Relaxed structures: Sc2O3

Films of Sc2O3 with (0001) faces were cut to different thicknesses. Each has the bulk's composition, and bare surfaces. The in-plane lattice was held at the bulk's, and all atoms relaxed.

The (0001) surface of Sc2O3 (P-3m1), 5.6 Å film, relaxed in PBEsol (VASP):
5
Lattice="3.362 0 0 -1.681 2.9116 0 0 0 16.9163" pbc="T T F"
O 1.681 0.971 6.428
Sc 0 1.941 7.077
O 0 0 8.458
Sc 1.681 0.971 9.839
O 0 1.941 10.488

The (0001) surface of Sc2O3 (P-3m1), 11.1 Å film, relaxed in PBEsol (VASP):
10
Lattice="3.362 0 0 -1.681 2.9116 0 0 0 22.4663" pbc="T T F"
O 1.681 0.971 6.425
Sc 0 1.941 7.073
O 0 0 8.455
Sc 1.681 0.971 9.836
O 0 1.941 10.416
O 1.681 0.971 12.051
Sc 0 1.941 12.63
O 0 0 14.011
Sc 1.681 0.971 15.393
O 0 1.941 16.042

The (0001) surface of Sc2O3 (P-3m1), 16.7 Å film, relaxed in PBEsol (VASP):
15
Lattice="3.362 0 0 -1.681 2.9116 0 0 0 28.0163" pbc="T T F"
O 1.681 0.971 6.422
Sc 0 1.941 7.071
O 0 0 8.453
Sc 1.681 0.971 9.834
O 0 1.941 10.413
O 1.681 0.971 12.048
Sc 0 1.941 12.626
O 0 0 14.008
Sc 1.681 0.971 15.39
O 0 1.941 15.969
O 1.681 0.971 17.604
Sc 0 1.941 18.183
O 0 0 19.564
Sc 1.681 0.971 20.946
O 0 1.941 21.594
